Orthorhombic Lu2FeCoC2 from first principles

The starting structure is that of LuCoC (P4_2/mmc), with half of the Co replaced by Fe in one ordered arrangement.

Structure relaxed by PBEsol in a DFT program. Also run on that structure: r2SCAN. Relaxed separately: the machine-learned potential PET-OMat-S.

Computing times, on virtual CPUs of a shared Intel Xeon (Granite Rapids) server
Method | k-points | One run
PBEsol | 10×10×5 | 2.6 min on 2 CPUs
r2SCAN | 10×10×5 | 3.2 min on 2 CPUs
PET-OMat-S | n/a | under 1 s on 1 CPU
One run is the wall time to compute the 6-atom cell from scratch, at fixed geometry with those k-points, plus any analysis of its bands, orbitals and charges, which differs between methods.

A machine-learned potential finds that this structure, once disturbed, distorts and gains at least 5 meV per atom. The formation energy's elemental references include diamond-cubic C. Bulk Lu2FeCoC2 was computed with parallel spins. At its relaxed geometry under PBEsol, the lower of two antiparallel starts ends within 15 meV per magnetic atom, so the true order is left open. The k-mesh alone can make changes of about 3% in the density of states, so its trend here is hardly resolved. A review of the runs doubts the density of states, as the average over energy may be far from the value at the Fermi level itself, and can even change the other way.

The crystal is orthorhombic (Pmmm). Its primitive cell in POSCAR format:
Lu2FeCoC2
1.0
0 0 3.5411
-3.6031 0 0
0 -6.4988 0
C Fe Co Lu
2 1 1 2
Direct
0.5 0 0.5
0 0.5 0
0.5 0.5 0.5
0.5 0.5 0
0 0 0.751
0 0 0.249

Formation energy (eV/atom): PBEsol gives −0.338, PET-OMat-S gives −0.353
Spin moment per atom (μB): PBEsol gives 0.24, r2SCAN gives 0.38
Volume per atom (Å³): PBEsol gives 13.82, PET-OMat-S gives 14.34
Bulk modulus (GPa): PET-OMat-S gives 140

It has no band gap in PBEsol, and the states at the Fermi level are mainly Fe d and Co d.

At 0 K, PBEsol finds no imaginary vibration at the zone centre, though PET-OMat-S finds it unstable, with imaginary vibration in a supercell of 48 atoms (down to 55i cm⁻¹).